Tetragonal Sr2MnPt3Si4 from first principles

The starting structure is a calculated one from the Alexandria database (agm004515166).

How was it computed?
Our DFT code relaxed the cell in PBEsol, with our DFT code's soft PAW datasets, plane waves to 420 eV, Gaussian smearing of 0.1 eV. That geometry also served for r2SCAN (VASP). A copy was also relaxed with the machine-learned potential PET-OMat-S.

Computing times, on virtual CPUs of a shared AMD EPYC server
Method | k-points | One run
PBEsol (our DFT code) | 7×7×3 | 92 s on 1 CPU
r2SCAN (VASP) | 7×7×3 | not given
TM (VASP) | 7×7×3 | not given
HSE06 (our DFT code) | 7×7×3 | 96 s on 8 CPUs
PET-OMat-S | n/a | under 1 s on 1 CPU
PBEsol+DMFT (w2dynamics) | 8×8×4 | not given
One run is the wall time to compute the 10-atom cell from scratch, at fixed geometry with those k-points, plus any analysis of its bands, orbitals and charges, which differs between methods. DMFT's k-points and times are for primitive cells, which can have fewer atoms, and one run covers its bands and all the iterations of its loop.

The formation energy's elemental references include antiferromagnetic fcc Mn. The density of states is a broadened average over interpolated bands, and can be 20% or more from the value at the Fermi level itself. Bulk Sr2MnPt3Si4 was computed with parallel spins. At its relaxed geometry under PBEsol, the lower of two antiparallel starts ends within 15 meV per magnetic atom, so the true order is left open. The k-mesh alone can make changes of about 3% in the density of states, so its trend here is hardly resolved.

What does the calculation predict?
Property | PBEsol | PET-OMat-S | r2SCAN
Formation energy (eV/atom) | −0.813 | −0.779 | n/a
Bulk modulus (GPa) | 98 | 92 | n/a
Density of states within 0.4 eV of E_F (states/eV per atom) | 0.55 | n/a | 0.43
Shear modulus (GPa) | 42 | 41 | n/a

What is known of its stability?
At 0 K, PBEsol finds no imaginary vibration at the zone centre.

Where are the atoms?
data_Sr2MnPt3Si4
_symmetry_space_group_name_H-M 'P-4m2'
_symmetry_Int_Tables_number 115
_cell_length_a 4.2
_cell_length_b 4.2
_cell_length_c 10.093
_cell_angle_alpha 90
_cell_angle_beta 90
_cell_angle_gamma 90
loop_
_atom_site_label
_atom_site_fract_x
_atom_site_fract_y
_atom_site_fract_z
Si1 0.5 0.5 0.5
Si2 0 0 0.5
Si3 0 0.5 0.1274
Mn1 0 0 0
Sr1 0.5 0 0.252
Pt1 0.5 0.5 0
Pt2 0 0.5 0.3779